Relaxed structures: CdMgS2

In CdMgS2, every S atom was replaced by O, Se or Te. Each began in the structure of CdMgS2, and the atoms and the lattice relaxed within its symmetry.

CdMgS2 (P4/mmm), relaxed in TM (VASP):
{"group": "P4/mmm", "cell": {"a": 3.764, "c": 5.327}, "sites": [["Cd", "1a", 0, 0, 0], ["Mg", "1d", 0.5, 0.5, 0.5], ["S", "1b", 0, 0, 0.5], ["S", "1c", 0.5, 0.5, 0]]}

CdMgS2 (P4/mmm), relaxed in MS2 (VASP):
{"group": "P4/mmm", "cell": {"a": 3.773, "c": 5.338}, "sites": [["Cd", "1a", 0, 0, 0], ["Mg", "1d", 0.5, 0.5, 0.5], ["S", "1b", 0, 0, 0.5], ["S", "1c", 0.5, 0.5, 0]]}

CdMgS2 (P4/mmm), relaxed in WC (SIESTA):
{"group": "P4/mmm", "cell": {"a": 3.772, "c": 5.338}, "sites": [["Cd", "1a", 0, 0, 0], ["Mg", "1d", 0.5, 0.5, 0.5], ["S", "1b", 0, 0, 0.5], ["S", "1c", 0.5, 0.5, 0]]}

CdMgO2 (P4/mmm), relaxed in LDA (our DFT code):
{"group": "P4/mmm", "cell": {"a": 3.156, "c": 4.464}, "sites": [["Cd", "1a", 0, 0, 0], ["Mg", "1d", 0.5, 0.5, 0.5], ["O", "1b", 0, 0, 0.5], ["O", "1c", 0.5, 0.5, 0]]}

CdMgO2 (P4/mmm), relaxed in TM (VASP):
{"group": "P4/mmm", "cell": {"a": 3.209, "c": 4.54}, "sites": [["Cd", "1a", 0, 0, 0], ["Mg", "1d", 0.5, 0.5, 0.5], ["O", "1b", 0, 0, 0.5], ["O", "1c", 0.5, 0.5, 0]]}

CdMgO2 (P4/mmm), relaxed in MS2 (VASP):
{"group": "P4/mmm", "cell": {"a": 3.204, "c": 4.53}, "sites": [["Cd", "1a", 0, 0, 0], ["Mg", "1d", 0.5, 0.5, 0.5], ["O", "1b", 0, 0, 0.5], ["O", "1c", 0.5, 0.5, 0]]}

CdMgO2 (P4/mmm), relaxed in HSE06 (our DFT code):
{"group": "P4/mmm", "cell": {"a": 3.195, "c": 4.517}, "sites": [["Cd", "1a", 0, 0, 0], ["Mg", "1d", 0.5, 0.5, 0.5], ["O", "1b", 0, 0, 0.5], ["O", "1c", 0.5, 0.5, 0]]}

CdMgSe2 (P4/mmm), relaxed in TM (VASP):
{"group": "P4/mmm", "cell": {"a": 3.933, "c": 5.566}, "sites": [["Cd", "1a", 0, 0, 0], ["Mg", "1d", 0.5, 0.5, 0.5], ["Se", "1b", 0, 0, 0.5], ["Se", "1c", 0.5, 0.5, 0]]}

CdMgSe2 (P4/mmm), relaxed in MS2 (VASP):
{"group": "P4/mmm", "cell": {"a": 3.942, "c": 5.573}, "sites": [["Cd", "1a", 0, 0, 0], ["Mg", "1d", 0.5, 0.5, 0.5], ["Se", "1b", 0, 0, 0.5], ["Se", "1c", 0.5, 0.5, 0]]}

CdMgTe2 (P4/mmm), relaxed in MS2 (VASP):
{"group": "P4/mmm", "cell": {"a": 4.223, "c": 5.976}, "sites": [["Cd", "1a", 0, 0, 0], ["Mg", "1d", 0.5, 0.5, 0.5], ["Te", "1b", 0, 0, 0.5], ["Te", "1c", 0.5, 0.5, 0]]}

CdMgTe2 (P4/mmm), relaxed in WC (SIESTA):
{"group": "P4/mmm", "cell": {"a": 4.236, "c": 6.004}, "sites": [["Cd", "1a", 0, 0, 0], ["Mg", "1d", 0.5, 0.5, 0.5], ["Te", "1b", 0, 0, 0.5], ["Te", "1c", 0.5, 0.5, 0]]}

CdMgSe2 (P4/mmm), held on the lattice of CdMgS2, relaxed in r2SCAN (our DFT code):
{"group": "P4/mmm", "cell": {"a": 3.782, "c": 5.354}, "sites": [["Cd", "1a", 0, 0, 0], ["Mg", "1d", 0.5, 0.5, 0.5], ["Se", "1b", 0, 0, 0.5], ["Se", "1c", 0.5, 0.5, 0]]}

CdMgSe2 (P4/mmm), held on the lattice of CdMgS2, relaxed in PBEsol (VASP):
{"group": "P4/mmm", "cell": {"a": 3.757, "c": 5.317}, "sites": [["Cd", "1a", 0, 0, 0], ["Mg", "1d", 0.5, 0.5, 0.5], ["Se", "1b", 0, 0, 0.5], ["Se", "1c", 0.5, 0.5, 0]]}

CdMgSe2 (P4/mmm), held on the lattice of CdMgS2, relaxed in LDA (our DFT code):
{"group": "P4/mmm", "cell": {"a": 3.716, "c": 5.259}, "sites": [["Cd", "1a", 0, 0, 0], ["Mg", "1d", 0.5, 0.5, 0.5], ["Se", "1b", 0, 0, 0.5], ["Se", "1c", 0.5, 0.5, 0]]}

CdMgSe2 (P4/mmm), held on the lattice of CdMgS2, relaxed in TM (VASP):
{"group": "P4/mmm", "cell": {"a": 3.764, "c": 5.327}, "sites": [["Cd", "1a", 0, 0, 0], ["Mg", "1d", 0.5, 0.5, 0.5], ["Se", "1b", 0, 0, 0.5], ["Se", "1c", 0.5, 0.5, 0]]}

CdMgSe2 (P4/mmm), held on the lattice of CdMgS2, relaxed in MS2 (VASP):
{"group": "P4/mmm", "cell": {"a": 3.772, "c": 5.339}, "sites": [["Cd", "1a", 0, 0, 0], ["Mg", "1d", 0.5, 0.5, 0.5], ["Se", "1b", 0, 0, 0.5], ["Se", "1c", 0.5, 0.5, 0]]}

CdMgSe2 (P4/mmm), held on the lattice of CdMgS2, relaxed in HSE06 (our DFT code):
{"group": "P4/mmm", "cell": {"a": 3.778, "c": 5.348}, "sites": [["Cd", "1a", 0, 0, 0], ["Mg", "1d", 0.5, 0.5, 0.5], ["Se", "1b", 0, 0, 0.5], ["Se", "1c", 0.5, 0.5, 0]]}
